Trigonal MgYAu2Ga2 from first principles

MgYAu2Ga2 was modelled from MgYIr2Ga2 (P-3m1) by replacing Ir by Au.

Method
The geometry is from r2SCAN (our DFT code, 500 eV cutoff) under symmetry constraints. Values from PBEsol (our DFT code) follow a separate relaxation.

Computing times, on virtual CPUs of a shared AMD EPYC server
Method | k-points | One run
r2SCAN (our DFT code) | 11×11×6 | 62 s on 1 CPU
PBEsol (our DFT code) | 11×11×6 | 45 s on 1 CPU
r2SCAN+rVV10 (our DFT code) | 11×11×6 | 46 s on 1 CPU
HSE06 (our DFT code) | 9×9×5 | 60 s on 6 CPUs
One run is the wall time to compute the 6-atom cell from scratch, at fixed geometry with those k-points, plus any analysis of its bands, orbitals and charges, which differs between methods.

The plasma energy is the unscreened one, from the bands' slopes on the Fermi surface, which was sampled on a fine grid of its own, and not on the k-mesh. It is not the plasmon's energy, which is shifted by transitions between bands. Among metals that have been measured, Drude fits to optical data mostly come within 10% of such values for simple and noble metals. They are up to about 40% lower for transition metals and their compounds, and lower still for strongly correlated ones. The mean over directions is a root mean square. Spin-orbit coupling can matter with Au: in tests on metals with 5d elements, it lowered the plasma energy by 5% typically and 17% at most. The product ρλ of resistivity and mean free path follows from the Fermi surface alone, which was sampled on a fine grid of its own, and not on the k-mesh. It assumes one mean free path λ for all electrons, and gives neither ρ nor λ by itself. The smaller it is, the less resistivity a thin film's or wire's surfaces add. As a guide to real films it is rough: among metals that have been measured, fits to resistivity against thickness match it for some, and are larger for most, at times tenfold. The mean over directions is a harmonic one. Spin-orbit coupling can matter with Au: in tests on W and Pt, it raised ρλ by 10 to 25%.

Properties
Property | r2SCAN | PBEsol
Formation energy (eV/atom) | −0.690 | −0.668
Volume per atom (Å³) | 19.29 | 18.79
Drude plasma energy (mean over directions), in eV | 5.75 | 6.00
Resistivity times mean free path, ρλ (mean over directions), in 10⁻¹⁶ Ω m² | 11.8 | 10.6

It has no band gap in r2SCAN. It has none in HSE06 either.

Stability
At 0 K, PBEsol finds an imaginary vibration in a supercell of 192 atoms, which may only come from too few k-points, though PBEsol in the program VASP finds no imaginary vibration at the zone centre.

Structure
data_MgYAu2Ga2
_symmetry_space_group_name_H-M 'P-3m1'
_symmetry_Int_Tables_number 164
_cell_length_a 4.42
_cell_length_b 4.42
_cell_length_c 6.842
_cell_angle_alpha 90
_cell_angle_beta 90
_cell_angle_gamma 120
loop_
_atom_site_label
_atom_site_fract_x
_atom_site_fract_y
_atom_site_fract_z
Mg1 0 0 0.5
Ga1 0.6667 0.3333 0.2767
Y1 0 0 0
Au1 0.3333 0.6667 0.2821